Relaxed structures: Mg2CdZnO4

In Mg2CdZnO4, a fraction x of the O atoms was replaced by S. Every composition used one cell of 8 atoms with 4 of these sites, and the atoms and the lattice relaxed.

Mg2CdZnO4 (Pm), relaxed in LDA (SIESTA):
{"group": "Pm", "cell": {"a": 5.247, "b": 3.314, "c": 5.783, "beta": 90.39}, "sites": [["Cd", "1a", 0.4983, 0, 0.8399], ["Mg", "1b", 0.4964, 0.5, 0.3285], ["Mg", "1b", 0.9992, 0.5, 0.662], ["O", "1a", 0.3712, 0, 0.19], ["O", "1a", 0.9159, 0, 0.8362], ["O", "1b", 0.3691, 0.5, 0.6392], ["O", "1b", 0.8751, 0.5, 0.3318], ["Zn", "1a", 0.996, 0, 0.1726]]}

Mg2CdZnSO3 (Pm), relaxed in LDA (SIESTA):
{"group": "Pm", "cell": {"a": 5.591, "b": 3.499, "c": 5.934, "beta": 90.48}, "sites": [["Cd", "1a", 0.5251, 0, 0.8332], ["Mg", "1b", 0.0265, 0.5, 0.7084], ["Mg", "1b", 0.4253, 0.5, 0.3305], ["O", "1a", 0.3677, 0, 0.1737], ["O", "1a", 0.9184, 0, 0.8259], ["O", "1b", 0.3727, 0.5, 0.6608], ["S", "1b", 0.8663, 0.5, 0.3276], ["Zn", "1a", 0.0193, 0, 0.1399]]}

Mg2CdZnS2O2 (Pm), relaxed in LDA (SIESTA):
{"group": "Pm", "cell": {"a": 5.888, "b": 3.661, "c": 6.124, "beta": 92.25}, "sites": [["Cd", "1a", 0.4606, 0, 0.1751], ["Mg", "1b", 0.0514, 0.5, 0.4017], ["Mg", "1b", 0.551, 0.5, 0.6198], ["O", "1b", 0.3746, 0.5, 0.3465], ["O", "1b", 0.8787, 0.5, 0.6744], ["S", "1a", 0.3547, 0, 0.7828], ["S", "1a", 0.8887, 0, 0.1841], ["Zn", "1a", 0.9616, 0, 0.8156]]}

Mg2CdZnS3O (Pm), relaxed in LDA (SIESTA):
{"group": "Pm", "cell": {"a": 6.167, "b": 3.817, "c": 6.538, "beta": 90.5}, "sites": [["Cd", "1a", 0.4876, 0, 0.8053], ["Mg", "1b", 0.0583, 0.5, 0.668], ["Mg", "1b", 0.4819, 0.5, 0.3702], ["O", "1b", 0.3742, 0.5, 0.6514], ["S", "1a", 0.3639, 0, 0.1694], ["S", "1a", 0.8923, 0, 0.8289], ["S", "1b", 0.8756, 0.5, 0.3373], ["Zn", "1a", 0.9876, 0, 0.1695]]}

Mg2CdZnS4 (Pm), relaxed in PBEsol (VASP):
{"group": "Pm", "cell": {"a": 6.475, "b": 3.979, "c": 6.907, "beta": 90.04}, "sites": [["Cd", "1a", 0.5036, 0, 0.1612], ["Mg", "1b", 0.5031, 0.5, 0.6731], ["Mg", "1b", 0.9999, 0.5, 0.3349], ["S", "1a", 0.3616, 0, 0.8242], ["S", "1a", 0.8928, 0, 0.1541], ["S", "1b", 0.3759, 0.5, 0.3442], ["S", "1b", 0.8833, 0.5, 0.6774], ["Zn", "1a", 0.0012, 0, 0.8308]]}

Mg2CdZnS4 (Pm), relaxed in LDA (SIESTA):
{"group": "Pm", "cell": {"a": 6.445, "b": 3.966, "c": 6.881, "beta": 90.07}, "sites": [["Cd", "1a", 0.5028, 0, 0.1615], ["Mg", "1b", 0.5037, 0.5, 0.6737], ["Mg", "1b", 0.9995, 0.5, 0.3341], ["S", "1a", 0.3624, 0, 0.825], ["S", "1a", 0.8912, 0, 0.1541], ["S", "1b", 0.3767, 0.5, 0.3435], ["S", "1b", 0.8841, 0.5, 0.6769], ["Zn", "1a", 0.0009, 0, 0.8312]]}
